Relaxed structures: La3CoAlS7

In La3CoAlS7, the spins of the Co atoms were started parallel, alternating in sign from one plane of Co to the next, or absent. The atoms, the lattice and the sizes of the moments relaxed in each state.

La3CoAlS7 (P63), spins ferromagnetic, relaxed in r2SCAN (VASP):
{"group": "P6_3", "cell": {"a": 10.12, "c": 6.161}, "sites": [["Al", "2b", "1/3", "2/3", 0.5836], ["Co", "2a", 0, 0, 0.2189], ["La", "6c", 0.1457, 0.771, 0.0066], ["S", "2b", "1/3", "2/3", 0.2233], ["S", "6c", 0.0906, 0.863, 0.4404], ["S", "6c", 0.0996, 0.522, 0.727]]}

La3CoAlS7 (P63), spins ferromagnetic, relaxed in PBEsol (VASP) (doubtful):
{"group": "P6_3", "cell": {"a": 9.927, "c": 6.036}, "sites": [["Al", "2b", "1/3", "2/3", 0.59], ["Co", "2a", 0, 0, 0.1892], ["La", "6c", 0.1498, 0.7777, 0.0121], ["S", "2b", "1/3", "2/3", 0.2236], ["S", "6c", 0.0864, 0.8737, 0.4393], ["S", "6c", 0.093, 0.5206, 0.7302]]}

La3CoAlS7 (P63), no spin, relaxed in r2SCAN (VASP):
{"group": "P6_3", "cell": {"a": 10.087, "c": 6.095}, "sites": [["Al", "2b", "1/3", "2/3", 0.5875], ["Co", "2a", 0, 0, 0.1937], ["La", "6c", 0.1445, 0.7722, 0.0109], ["S", "2b", "1/3", "2/3", 0.2253], ["S", "6c", 0.084, 0.872, 0.4406], ["S", "6c", 0.0988, 0.5198, 0.7289]]}

La3CoAlS7 (P63), no spin, relaxed in PBEsol (VASP):
{"group": "P6_3", "cell": {"a": 9.944, "c": 6.0}, "sites": [["Al", "2b", "1/3", "2/3", 0.5881], ["Co", "2a", 0, 0, 0.1924], ["La", "6c", 0.1477, 0.7762, 0.0102], ["S", "2b", "1/3", "2/3", 0.2202], ["S", "6c", 0.0849, 0.8737, 0.4433], ["S", "6c", 0.0937, 0.5191, 0.7287]]}
